Relaxed structures: FePt

Films of FePt with (100) faces were cut to different thicknesses. Each has the bulk's composition, and bare surfaces. Indices refer to the conventional cell of the ordered crystal (C2/m). On the cubic axes of the simpler crystal in which Fe and Pt aren't told apart, (100) is of the type {111}. The in-plane lattice was held at the bulk's, and all atoms relaxed.

FePt (C2/m), spin-polarized, relaxed in PBEsol (GPAW):
{"group": "C2/m", "cell": {"a": 8.879, "b": 2.708, "c": 4.608, "beta": 102.4}, "sites": [["Fe", "4i", 0.1314, 0, 0.3631], ["Pt", "4i", 0.1198, 0.5, 0.851]]}

FePt (C2/m), spin-polarized, relaxed in r2SCAN (VASP):
{"group": "C2/m", "cell": {"a": 8.94, "b": 2.727, "c": 4.659, "beta": 99.64}, "sites": [["Fe", "4i", 0.1232, 0, 0.3552], ["Pt", "4i", 0.124, 0.5, 0.8469]]}

The (100) surface of FePt (C2/m), 4.3 Å film, spin-polarized, relaxed in PBEsol (GPAW):
4
Lattice="2.7081 0 0 0 4.6085 0 0 0 15.256" pbc="T T F"
Pt 1.354 0.938 6.538
Fe 0 3.183 6.634
Fe 1.354 2.388 8.622
Pt 0 0.024 8.718

The (100) surface of FePt (C2/m), 4.3 Å film, spin-polarized, relaxed in r2SCAN (VASP):
4
Lattice="2.7266 0 0 0 4.6571 0 0 0 15.256" pbc="T T F"
Fe 0 3.386 6.455
Pt 1.363 1.151 6.579
Pt 0 4.478 8.677
Fe 1.363 2.243 8.801

The (100) surface of FePt (C2/m), 8.6 Å film, spin-polarized, relaxed in PBEsol (GPAW):
8
Lattice="2.7081 0 0 0 4.6085 0 0 0 19.5795" pbc="T T F"
Pt 1.354 0.92 6.529
Fe 0 3.183 6.617
Fe 1.354 2.385 8.64
Pt 0 0.048 8.751
Pt 0 1.875 10.829
Fe 1.354 4.147 10.94
Fe 0 3.349 12.962
Pt 1.354 1.003 13.051

The (100) surface of FePt (C2/m), 8.6 Å film, spin-polarized, relaxed in r2SCAN (VASP):
8
Lattice="2.7266 0 0 0 4.6571 0 0 0 19.5795" pbc="T T F"
Fe 0 3.556 6.422
Pt 1.363 1.306 6.502
Pt 0 0.102 8.654
Fe 1.363 2.475 8.748
Fe 1.363 4.126 10.832
Pt 0 1.841 10.925
Pt 1.363 0.637 13.077
Fe 0 3.045 13.157

The (100) surface of FePt (C2/m), 13.0 Å film, spin-polarized, relaxed in PBEsol (GPAW):
12
Lattice="2.7081 0 0 0 4.6085 0 0 0 23.903" pbc="T T F"
Pt 1.354 0.906 6.522
Fe 0 3.17 6.618
Fe 1.354 2.377 8.629
Pt 0 0.036 8.75
Pt 0 1.874 10.823
Fe 1.354 4.147 10.927
Fe 0 3.346 12.976
Pt 1.354 1.011 13.08
Pt 1.354 2.849 15.153
Fe 0 0.507 15.274
Fe 1.354 4.324 17.285
Pt 0 1.979 17.381

The (100) surface of FePt (C2/m), 13.0 Å film, spin-polarized, relaxed in r2SCAN (VASP):
12
Lattice="2.7266 0 0 0 4.6571 0 0 0 23.903" pbc="T T F"
Fe 0 3.704 6.381
Pt 1.363 1.452 6.457
Pt 0 0.257 8.61
Fe 1.363 2.636 8.696
Pt 0 2.01 10.849
Fe 1.363 4.298 10.803
Pt 1.363 0.905 13.054
Fe 0 3.274 13.1
Fe 0 0.279 15.207
Pt 1.363 2.658 15.293
Pt 0 1.463 17.446
Fe 1.363 3.869 17.522

The (100) surface of FePt (C2/m), 17.3 Å film, spin-polarized, relaxed in PBEsol (GPAW):
16
Lattice="2.7081 0 0 0 4.6085 0 0 0 28.2265" pbc="T T F"
Pt 1.354 0.912 6.516
Fe 0 3.174 6.612
Fe 1.354 2.378 8.624
Pt 0 0.038 8.742
Pt 0 1.873 10.816
Fe 1.354 4.148 10.921
Fe 0 3.345 12.97
Pt 1.354 1.006 13.076
Pt 1.354 2.84 15.151
Fe 0 0.502 15.256
Fe 1.354 4.307 17.306
Pt 0 1.973 17.41
Pt 0 3.809 19.484
Fe 1.354 1.468 19.602
Fe 0 0.672 21.614
Pt 1.354 2.935 21.71

The (100) surface of FePt (C2/m), 17.3 Å film, spin-polarized, relaxed in r2SCAN (VASP):
16
Lattice="2.7266 0 0 0 4.6571 0 0 0 28.2265" pbc="T T F"
Fe 0 3.81 6.342
Pt 1.363 1.559 6.412
Pt 0 0.371 8.567
Fe 1.363 2.75 8.65
Pt 0 2.128 10.802
Fe 1.363 4.423 10.765
Pt 1.363 1.049 13.017
Fe 0 3.422 13.034
Fe 0 0.465 15.192
Pt 1.363 2.838 15.21
Pt 0 1.759 17.424
Fe 1.363 4.121 17.461
Fe 1.363 1.137 19.576
Pt 0 3.516 19.66
Pt 1.363 2.328 21.815
Fe 0 0.077 21.884
